LiYVO4 (P4/nmm)

The starting structure is that of NaGdTiO4 (P4/nmm), with Ti replaced by V, Gd replaced by Y, and Na replaced by Li.

VASP relaxed the atoms and the lattice in PBE+U, with PBE PAW potentials (Li_sv, O, V_pv, Y_sv), a 520 eV cutoff, Gaussian smearing of 0.05 eV, U = 3.25 eV on V d and 4×4×2 k-points along the computed cell's own vectors. r2SCAN was run once at that geometry, with no U, from the same starting spins. The spins are collinear and spin–orbit coupling is left out, so no moment has an orbital part. An atom's moment is the part within a sphere round it, so the atoms' moments needn't add up to the cell's. In a test, such moments on V to Ni lay typically 0.2 to 0.4 μB from measured ordered moments. In a test, a search of spin orders like the one below ended with antiparallel spins for three in four known antiferromagnets, and with parallel ones for seven in eight ferromagnets.

Computing times, on virtual CPUs of a shared server
Method | k-points | Work | Runs | Total CPU time
PBE+U (VASP) | 4×4×2 | 1 cell of 28 atoms, relaxed | 10 | 3.3 h
r2SCAN (VASP) | 4×4×2 | 1 cell of 28 atoms, fixed geometry | 1 | 67 min
A total includes any relaxation, mostly from another method's geometry, and further runs for band edges, spin states, other properties or references, whose cells and meshes can differ.

A machine-learned potential finds that the relaxed structure, once disturbed, distorts and gains about 72 meV per atom or more. The PBE+U formation energy is against the pure elements, each relaxed by the same method but with no U on V. It includes the fitted corrections of Wang et al. (2021) that the Materials Project uses: −0.687 eV for each O and −1.700 eV for each V. In a test on known compounds, such values lay typically 0.05 eV per atom from measured enthalpies, and over 0.18 in one case of ten. It doesn't show whether the crystal is stable against other compounds.

Property | Method and value
Net spin moment of the 28-atom cell | PBE+U gives 0.00 μB, r2SCAN gives 0.00 μB
Formation energy | PBE+U gives −2.940 eV/atom
Volume | PBE+U gives 11.88 Å³ per atom

In PBE+U the state given has antiparallel spins that cancel, and a gap at the computed k-points. Its spins started with sizes of 3 μB on V. The cell was doubled to hold this order. The crystal was first relaxed from a start with parallel spins, and two other patterns of signs were then tried at that geometry. The lower lay 43 meV per atom of V below the first state, so it was relaxed in its turn and is the one given. The first had parallel spins, with a net moment of 4.00 μB for this cell. An order that wasn't tried may lie lower. The relaxation kept the symmetry of the atoms and their starting spins. Any distortions of under 0.02 Å were then averaged out.

The crystal is tetragonal (P4/nmm). Its 28-atom cell in JSON:
{"lattice_angstrom": [[-3.7583, -3.7583, 0.0], [-3.7583, 3.7583, 0.0], [0.0, 0.0, -11.7732]], "species": ["Li", "Li", "Li", "Li", "O", "O", "O", "O", "O", "O", "O", "O", "O", "O", "O", "O", "O", "O", "O", "O", "V", "V", "V", "V", "Y", "Y", "Y", "Y"], "fractional": [[0.75, 0.75, 0.4208], [0.75, 0.25, 0.5792], [0.25, 0.25, 0.4208], [0.25, 0.75, 0.5792], [0.75, 0.25, 0.0722], [0.75, 0.75, 0.9278], [0.75, 0.25, 0.4213], [0.75, 0.75, 0.5787], [0.0, 0.0, 0.7629], [0.5, 0.0, 0.7629], [0.0, 0.0, 0.2371], [0.5, 0.0, 0.2371], [0.25, 0.75, 0.0722], [0.25, 0.25, 0.9278], [0.25, 0.75, 0.4213], [0.25, 0.25, 0.5787], [0.5, 0.5, 0.7629], [0.0, 0.5, 0.7629], [0.5, 0.5, 0.2371], [0.0, 0.5, 0.2371], [0.75, 0.75, 0.7257], [0.75, 0.25, 0.2743], [0.25, 0.25, 0.7257], [0.25, 0.75, 0.2743], [0.75, 0.25, 0.8868], [0.75, 0.75, 0.1132], [0.25, 0.75, 0.8868], [0.25, 0.25, 0.1132]]}

Spin moments in μB, in the same order of atoms:
PBE+U: 0.00 0.00 0.00 0.00 0.00 0.00 −0.06 −0.06 0.00 0.00 0.00 0.00 0.00 0.00 0.06 0.06 0.00 0.00 0.00 0.00 0.98 0.98 −0.98 −0.98 0.00 0.00 0.00 0.00
r2SCAN: 0.00 0.00 0.00 0.00 0.00 0.00 −0.07 −0.07 0.00 0.00 0.00 0.00 0.00 0.00 0.07 0.07 0.00 0.00 0.00 0.00 0.93 0.93 −0.93 −0.93 0.00 0.00 0.00 0.00